Computed properties of Sr3Ag4Si2 (C2/m)

This crystal was modelled from Sr3Zn4Si2 (C2/m) by replacing Zn by Ag.

Method
r2SCAN: meta-GGA DFT (VASP), gave the structure
PBEsol: plane-wave DFT (VASP), relaxed for itself
PET-MAD-S 1.6: machine-learned potential, relaxed for itself

Computing times, on virtual CPUs of a shared Intel Xeon server
Method | k-points | One run
r2SCAN (VASP) | 8×8×4 | 4.5 min on 16 CPUs
PBEsol (VASP) | 8×8×4 | 4.7 min on 2 CPUs
PET-MAD-S 1.6 | n/a | under 1 s on 1 CPU
One run is the wall time to compute the 9-atom cell from scratch, at fixed geometry with those k-points, plus any analysis of its bands, orbitals and charges, which differs between methods.

The density of states is a broadened average over interpolated bands, and can be 20% or more from the value at the Fermi level itself.

Structure
data_Sr3Ag4Si2
_symmetry_space_group_name_H-M 'C2/m'
_symmetry_Int_Tables_number 12
_cell_length_a 11.686
_cell_length_b 4.528
_cell_length_c 8.955
_cell_angle_alpha 90
_cell_angle_beta 101.3
_cell_angle_gamma 90
loop_
_atom_site_label
_atom_site_fract_x
_atom_site_fract_y
_atom_site_fract_z
Si1 0.6005 0 0.284
Ag1 0.0562 0 0.3758
Ag2 0.7141 0 0.0698
Sr1 0 0 0
Sr2 0.3299 0 0.3391

Stability
At 0 K, PET-MAD-S 1.6 finds no imaginary vibration in a supercell of 72 atoms.

Properties
Formation energy (eV/atom): r2SCAN gives −0.332, PBEsol gives −0.306, PET-MAD-S 1.6 gives −0.348
Volume per atom (Å³): r2SCAN gives 25.81, PBEsol gives 24.89, PET-MAD-S 1.6 gives 25.76
Bulk modulus (GPa): PET-MAD-S 1.6 gives 49
Density of states at E_F (states/eV per atom): r2SCAN gives 0.45, PBEsol gives 0.49

It has no band gap in r2SCAN.